Crystal record: Hf2ReRh (P4/mmm)

Hf2ReRh was derived from Hf2MnRh (P4/mmm) by replacing Mn by Re.

How was it computed?
r2SCAN: meta-GGA DFT (VASP), gave the structure
PBEsol: plane-wave DFT (VASP), relaxed for itself
RPA@r2SCAN: random-phase approximation (VASP), at the r2SCAN geometry
PET-OMat-S: machine-learned potential, relaxed for itself

Computing times, on virtual CPUs of a shared Intel Xeon server
Method | k-points | One run
r2SCAN (VASP) | 12×12×6 | not given
r2SCAN (GPAW) | 12×12×6 | 2.3 min on 4 CPUs
PBEsol (VASP) | 12×12×6 | not given
rSCAN (GPAW) | 12×12×6 | 2.4 min on 4 CPUs
r2SCAN-L (VASP) | 12×12×6 | not given
RPA@r2SCAN (VASP) | n/a | not given
PET-OMat-S | n/a | under 1 s on 1 CPU
PBEsol+DMFT (w2dynamics) | 16×16×8 | not given
One run is the wall time to compute the 4-atom cell from scratch, at fixed geometry with those k-points, plus any analysis of its bands, orbitals and charges, which differs between methods. The RPA's time for a cell covers about twenty starts of its program, on the primitive cell and several k-meshes, which count as one run. DMFT's k-points and times are for primitive cells, which can have fewer atoms, and one run covers its bands and all the iterations of its loop.

The RPA's numerical error is about 5 meV per atom in a crystal with a clear gap and 15 in one without, or at times three times that, so it doesn't resolve smaller differences. The Fermi velocity is from interpolated bands, which at times puts it 10 to 20% too low. The density of states is a broadened average over interpolated bands, and can be 20% or more from the value at the Fermi level itself.

What does the calculation predict?
Property | r2SCAN | PBEsol | RPA@r2SCAN | PET-OMat-S
Formation energy (eV/atom) | −0.794 | −0.706 | −0.712 | −0.709
Volume per atom (Å³) | 17.18 | 16.85 | n/a | 17.48
Bulk modulus (GPa) | 208 | 214 | n/a | 189
Density of states at E_F (states/eV per atom) | 0.30 | 0.32 | n/a | n/a
Shear modulus (GPa) | 93 | 93 | n/a | 84
Debye temperature from elasticity (K) | 314 | 313 | n/a | 300
Highest phonon at Γ (cm⁻¹) | n/a | 194 | n/a | 189
Mean Fermi velocity (10⁵ m/s) | 4.9 | 4.6 | n/a | n/a

It has no band gap in r2SCAN, and the states at the Fermi level are mainly Rh d, Hf d and Re d. With 15×15×8 k-points in place of 12×12×6, r2SCAN gives a mean Fermi velocity of 4.5 × 10⁵ m/s. Dynamical mean-field theory (PBEsol+DMFT in w2dynamics; U = 4.5 eV and J = 0.67 eV on Rh d) describes the paramagnet at 600 K. Such results depend on U and J. The paramagnet is a Fermi liquid. It has a mass enhancement of 1.0 and no large unscreened d moment.

What is known of its stability?
At 0 K, PBEsol finds no imaginary vibration at the zone centre.

Where are the atoms?
The crystal is tetragonal, P4/mmm (No. 123), with a = 3.262 Å, c = 6.461 Å. Its sites are Re 1c (1/2, 1/2, 0); Rh 1d (1/2, 1/2, 1/2); Hf 2g (0, 0, 0.245).